Relaxed structures: Fe7Co3PdNi3

In Fe7Co3PdNi3, every Co atom was replaced by Mn or Pt. Each began in the structure of Fe7Co3PdNi3, and the atoms and the lattice relaxed within its symmetry.

Fe7Co3PdNi3 (P4mm), spin-polarized, relaxed in r2SCAN (doubtful: it relaxed to a cell whose proportions differ from the given one's by over 8%):
{"group": "P4mm", "cell": {"a": 2.716, "c": 22.336}, "sites": [["Co", "1b", 0.5, 0.5, 0.5045], ["Co", "1b", 0.5, 0.5, 0.7816], ["Co", "1b", 0.5, 0.5, 0.9145], ["Fe", "1a", 0, 0, 0.1494], ["Fe", "1a", 0, 0, 0.2946], ["Fe", "1a", 0, 0, 0.4379], ["Fe", "1a", 0, 0, 0.5722], ["Fe", "1a", 0, 0, 0.7144], ["Fe", "1a", 0, 0, 0.8484], ["Fe", "1a", 0, 0, 0.9825], ["Ni", "1b", 0.5, 0.5, 0.2226], ["Ni", "1b", 0.5, 0.5, 0.3687], ["Ni", "1b", 0.5, 0.5, 0.6435], ["Pd", "1b", 0.5, 0.5, 0.0651]]}

Fe7Mn3PdNi3 (P4mm), spin-polarized, relaxed in r2SCAN (doubtful):
{"group": "P4mm", "cell": {"a": 2.628, "c": 25.287}, "sites": [["Fe", "1a", 0, 0, 0.0046], ["Fe", "1a", 0, 0, 0.1567], ["Fe", "1a", 0, 0, 0.2902], ["Fe", "1a", 0, 0, 0.4223], ["Fe", "1a", 0, 0, 0.5706], ["Fe", "1a", 0, 0, 0.7021], ["Fe", "1a", 0, 0, 0.8534], ["Mn", "1b", 0.5, 0.5, 0.4964], ["Mn", "1b", 0.5, 0.5, 0.7763], ["Mn", "1b", 0.5, 0.5, 0.93], ["Ni", "1b", 0.5, 0.5, 0.2237], ["Ni", "1b", 0.5, 0.5, 0.3564], ["Ni", "1b", 0.5, 0.5, 0.6366], ["Pd", "1b", 0.5, 0.5, 0.0807]]}

Fe7Pt3PdNi3 (P4mm), spin-polarized, relaxed in r2SCAN:
{"group": "P4mm", "cell": {"a": 2.667, "c": 25.207}, "sites": [["Fe", "1a", 0, 0, 0.0058], ["Fe", "1a", 0, 0, 0.1567], ["Fe", "1a", 0, 0, 0.2883], ["Fe", "1a", 0, 0, 0.4199], ["Fe", "1a", 0, 0, 0.5711], ["Fe", "1a", 0, 0, 0.7034], ["Fe", "1a", 0, 0, 0.8547], ["Ni", "1b", 0.5, 0.5, 0.223], ["Ni", "1b", 0.5, 0.5, 0.3534], ["Ni", "1b", 0.5, 0.5, 0.6372], ["Pd", "1b", 0.5, 0.5, 0.0816], ["Pt", "1b", 0.5, 0.5, 0.4955], ["Pt", "1b", 0.5, 0.5, 0.7788], ["Pt", "1b", 0.5, 0.5, 0.9305]]}

Fe7Pt3PdNi3 (P4mm), held on the lattice of Fe7Co3PdNi3, spin-polarized, relaxed in PBEsol:
{"group": "P4mm", "cell": {"a": 2.581, "c": 23.602}, "sites": [["Fe", "1a", 0, 0, 0.0079], ["Fe", "1a", 0, 0, 0.1582], ["Fe", "1a", 0, 0, 0.2881], ["Fe", "1a", 0, 0, 0.4181], ["Fe", "1a", 0, 0, 0.5711], ["Fe", "1a", 0, 0, 0.7018], ["Fe", "1a", 0, 0, 0.8549], ["Ni", "1b", 0.5, 0.5, 0.2233], ["Ni", "1b", 0.5, 0.5, 0.3528], ["Ni", "1b", 0.5, 0.5, 0.6364], ["Pd", "1b", 0.5, 0.5, 0.0831], ["Pt", "1b", 0.5, 0.5, 0.4946], ["Pt", "1b", 0.5, 0.5, 0.7783], ["Pt", "1b", 0.5, 0.5, 0.9315]]}

Fe7Pt3PdNi3 (P4mm), held on the lattice of Fe7Co3PdNi3, spin-polarized, relaxed in r2SCAN (doubtful: it relaxed to a cell whose proportions differ from the given one's by over 8%):
{"group": "P4mm", "cell": {"a": 2.716, "c": 22.331}, "sites": [["Fe", "1a", 0, 0, 0.0097], ["Fe", "1a", 0, 0, 0.1623], ["Fe", "1a", 0, 0, 0.2886], ["Fe", "1a", 0, 0, 0.4155], ["Fe", "1a", 0, 0, 0.5702], ["Fe", "1a", 0, 0, 0.6993], ["Fe", "1a", 0, 0, 0.8544], ["Ni", "1b", 0.5, 0.5, 0.2284], ["Ni", "1b", 0.5, 0.5, 0.3484], ["Ni", "1b", 0.5, 0.5, 0.635], ["Pd", "1b", 0.5, 0.5, 0.0865], ["Pt", "1b", 0.5, 0.5, 0.4932], ["Pt", "1b", 0.5, 0.5, 0.7759], ["Pt", "1b", 0.5, 0.5, 0.9325]]}
